Computed properties of Ni3Cu5 (Cm)

The starting structure is that of Cu (Fm-3m), with 3/8 of the Cu replaced by Ni in one ordered arrangement.

We optimised the atoms and lattice with plane-wave PBEsol in GPAW, keeping the symmetry. For comparison we relaxed it with the machine-learned potential MACE-MPA-0.

Computing times, on virtual CPUs of a shared server
Method | k-points | One run
PBEsol (GPAW) | 12×12×6 | 8.3 min on 8 CPUs
MACE-MPA-0 | n/a | under 1 s on 1 CPU
One run is the wall time to compute the 8-atom cell from scratch, at fixed geometry with those k-points, plus any analysis of its bands, orbitals and charges, which differs between methods.

The density of states is a broadened average over interpolated bands, and can be 20% or more from the value at the Fermi level itself. The orbitals' densities at the program's own Fermi level add up to more than the PBEsol density of states. Two such values in three are over 10% too low, and some by half. The properties listed below are for a state with no moment on Ni. The k-mesh alone can make changes of about 3% in the density of states, so its trend here is hardly resolved.

The crystal is monoclinic (Cm). Its primitive cell in POSCAR format:
Ni3Cu5
1.0
-1.7691 3.9381 0.0003
1.7691 3.9381 0.0003
0 -3.1482 -6.3074
Ni Cu
3 5
Direct
0.9981 0.9981 0.9997
0.4998 0.4998 0.245
0.2516 0.2516 0.8797
0.7493 0.7493 0.6268
0.0012 0.0012 0.4997
0.5 0.5 0.7532
0.7509 0.7509 0.124
0.2491 0.2491 0.3719

Property | Method and value
Formation energy (eV/atom) | PBEsol gives 0.022, MACE-MPA-0 gives 0.018
Volume per atom (Å³) | PBEsol gives 10.98, MACE-MPA-0 gives 11.55
Bulk modulus (GPa) | MACE-MPA-0 gives 150
Density of states at E_F (states/eV per atom) | PBEsol gives 0.77

It has no band gap in PBEsol, and the states at the Fermi level are mainly Ni d.

At 0 K, MACE-MPA-0 finds no imaginary vibration in a supercell of 32 atoms. In PBEsol it is unstable against its elements.